Relaxed structures: InAlP2

One point defect at a time was put into InAlP2: Al vacancy; Al-on-In antisite. The perfect cell has 32 atoms. Its lattice was held, and the atoms relaxed.

A neutral Al vacancy in InAlP2 (Pmc21), 32-atom cell, relaxed in PBEsol:
31
Lattice="0 6.9228 6.5746 0 -6.9228 6.5746 7.9917 0 -6.5746" pbc="T T T"
Al 5.978 1.135 -3.293
P 5.95 -1.081 -2.393
Al 5.986 -1.133 -0.004
Al 1.998 -1.031 0.018
In 3.909 2.23 -0.004
P 3.976 -2.211 0.714
P 5.993 -5.862 0.892
P 5.995 1.061 0.892
P 1.998 1.06 1.167
In 0.074 -2.168 3.28
In 3.921 -2.168 3.28
Al 6.01 1.135 3.281
In 3.963 4.508 3.257
P 0.107 2.023 3.932
P 3.889 2.023 3.932
P 3.97 -4.65 4.012
P 6.038 -1.081 4.182
P 1.998 -0.71 4.162
P 1.998 5.848 4.193
Al 1.998 -1.094 6.526
In 0.003 2.274 6.465
In 3.993 2.274 6.465
In 0.087 -4.693 6.57
Al 6.002 -1.133 6.57
P 0.013 -2.226 7.273
P 3.983 -2.226 7.273
P 0.02 4.712 7.289
P 1.998 1.072 7.487
In 0.033 -2.415 9.831
Al 1.998 1.124 9.853
P 0.026 2.273 10.587

A neutral Al-on-In antisite in InAlP2 (Pmc21), 32-atom cell, relaxed in PBEsol:
32
Lattice="0 6.9228 6.5746 0 -6.9228 6.5746 7.9917 0 -6.5746" pbc="T T T"
Al 6.008 1.132 -3.264
P 6.005 -1.06 -2.39
Al 1.988 -1.151 -0.012
Al 6.02 -1.104 -0.009
In 3.998 2.274 -0.028
P 4.014 -2.199 0.706
P 6.096 1.122 0.846
P 5.996 -5.893 0.927
P 1.995 1.03 0.927
In 0 -2.294 3.22
Al 6.01 1.141 3.239
In 3.999 -2.275 3.257
Al 1.984 1.132 3.311
In 3.993 4.648 3.257
P 3.986 -4.714 3.99
P 4.006 2.209 3.99
P 0 2.211 4.141
P 1.987 -1.06 4.185
P 5.993 -1.03 4.184
P 1.999 5.892 4.184
In 3.994 2.274 6.547
In 0 -4.652 6.554
Al 6.004 -1.151 6.563
Al 1.971 -1.104 6.565
Al 0 2.278 6.552
P 0 4.585 7.233
P 0 -2.224 7.318
P 3.978 -2.199 7.281
P 1.896 1.122 7.42
Al 1.982 1.141 9.814
In 0 -2.297 9.872
P 0 2.214 10.585
